Relaxed structures: Cu3Zn

One point defect at a time was put into Cu3Zn: Cu vacancy (next to 9 Cu and 3 Zn); Zn vacancy. The perfect cell has 36 atoms. Its lattice was held, and the atoms relaxed.

Cu3Zn (P-6m2), relaxed in PBE (GPAW):
{"group": "P-6m2", "cell": {"a": 2.622, "c": 8.463}, "sites": [["Cu", "1f", "2/3", "1/3", 0.5], ["Cu", "2h", "1/3", "2/3", 0.2537], ["Zn", "1e", "2/3", "1/3", 0]]}

A neutral Cu vacancy (next to 9 Cu and 3 Zn) in Cu3Zn (P-6m2), 36-atom cell, relaxed in PBE (GPAW):
{"group": "P3m1", "cell": {"a": 7.867, "c": 8.463}, "sites": [["Cu", "1a", 0, 0, 0.7468], ["Cu", "1b", "1/3", "2/3", 0.2525], ["Cu", "1b", "1/3", "2/3", 0.7463], ["Cu", "1c", "2/3", "1/3", 0.2553], ["Cu", "1c", "2/3", "1/3", 0.7479], ["Cu", "3d", 0.1101, 0.2201, 0.4978], ["Cu", "3d", 0.1111, 0.5556, 0.4982], ["Cu", "3d", 0.4431, 0.2216, 0.4998], ["Cu", "6e", 0.0002, 0.3338, 0.7453], ["Cu", "6e", 0.3311, 0.0001, 0.2537], ["Zn", "3d", 0.11, 0.22, 0.0035], ["Zn", "3d", 0.1108, 0.5554, 0.9994], ["Zn", "3d", 0.443, 0.2215, 0.0019]]}

A neutral Zn vacancy in Cu3Zn (P-6m2), 36-atom cell, relaxed in PBE (GPAW):
{"group": "P-6m2", "cell": {"a": 7.867, "c": 8.463}, "sites": [["Cu", "1b", 0, 0, 0.5], ["Cu", "1d", "1/3", "2/3", 0.5], ["Cu", "1f", "2/3", "1/3", 0.5], ["Cu", "6m", 0.0004, 0.3344, 0.5], ["Cu", "6n", 0.2206, 0.1103, 0.2535], ["Cu", "6n", 0.2215, 0.4431, 0.252], ["Cu", "6n", 0.5554, 0.1108, 0.252], ["Zn", "1c", "1/3", "2/3", 0], ["Zn", "1e", "2/3", "1/3", 0], ["Zn", "6l", 0.0003, 0.3236, 0]]}
